Relaxed structures: La2YRhPd2Sn3

The outermost plane of La on both faces of a (010) film of La2YRhPd2Sn3 was replaced by Ce, Nd or Lu. The film has 18 atoms in its cell. They relaxed, at the in-plane lattice that an earlier step gave it.

A (010) film of La2YRhPd2Sn3, about 13 Å thick ({10-10} on the underlying hexagonal axes), relaxed in PBEsol:
18
Lattice="4.0715 0 0 0 7.5132 0 0 0 24.9391" pbc="T T F"
La 0 3.814 6.697
Pd 2.036 1.575 7.313
Sn 2.036 6.304 7.43
Y 0 0.791 9.176
Rh 0 5.324 9.182
Sn 2.036 3.45 9.266
Sn 2.036 6.253 10.768
Pd 2.036 1.527 11.319
La 0 3.73 11.925
La 0 7.487 13.014
Pd 2.036 5.284 13.62
Sn 2.036 2.496 14.171
Sn 2.036 7.207 15.673
Rh 0 1.567 15.757
Y 0 4.548 15.763
Sn 2.036 2.547 17.509
Pd 2.036 5.331 17.626
La 0 0.057 18.242

A (010) film of La2YRhPd2Sn3, about 13 Å thick ({10-10} on the underlying hexagonal axes), relaxed in r2SCAN:
18
Lattice="4.0715 0 0 0 7.5132 0 0 0 24.9391" pbc="T T F"
La 0 3.832 6.568
Pd 2.036 1.572 7.208
Sn 2.036 6.305 7.321
Y 0 0.78 9.108
Rh 0 5.33 9.104
Sn 2.036 3.455 9.186
Sn 2.036 6.247 10.727
Pd 2.036 1.523 11.266
La 0 3.724 11.905
La 0 7.48 13.035
Pd 2.036 5.28 13.673
Sn 2.036 2.49 14.212
Rh 0 1.573 15.835
Y 0 4.537 15.831
Sn 2.036 7.212 15.753
Sn 2.036 2.549 17.618
Pd 2.036 5.329 17.731
La 0 0.075 18.371

A (010) film of La2YRhPd2Sn3, about 13 Å thick ({10-10} on the underlying hexagonal axes), with Lu for the outermost La, relaxed in PBEsol:
18
Lattice="4.0715 0 0 0 7.5132 0 0 0 24.5444" pbc="T T F"
Lu 0 3.847 6.756
Pd 2.036 1.635 7.089
Sn 2.036 6.291 7.213
Y 0 0.786 8.929
Rh 0 5.296 9.007
Sn 2.036 3.425 9.094
Sn 2.036 6.251 10.555
Pd 2.036 1.517 11.122
La 0 3.72 11.749
La 0 7.476 12.795
Pd 2.036 5.274 13.423
Sn 2.036 2.495 13.989
Rh 0 1.54 15.537
Sn 2.036 7.181 15.45
Y 0 4.542 15.616
Sn 2.036 2.535 17.332
Pd 2.036 5.391 17.455
Lu 0 0.09 17.789

A (010) film of La2YRhPd2Sn3, about 13 Å thick ({10-10} on the underlying hexagonal axes), with Lu for the outermost La, relaxed in r2SCAN:
18
Lattice="4.0715 0 0 0 7.5132 0 0 0 24.5444" pbc="T T F"
Lu 0 3.885 6.652
Pd 2.036 1.64 6.975
Sn 2.036 6.289 7.094
Y 0 0.771 8.853
Rh 0 5.3 8.937
Sn 2.036 3.426 9.014
Sn 2.036 6.242 10.513
Pd 2.036 1.507 11.06
La 0 3.708 11.733
La 0 7.464 12.812
Pd 2.036 5.264 13.484
Sn 2.036 2.486 14.032
Sn 2.036 7.183 15.53
Rh 0 1.543 15.608
Y 0 4.528 15.691
Sn 2.036 2.532 17.45
Pd 2.036 5.396 17.569
Lu 0 0.129 17.892
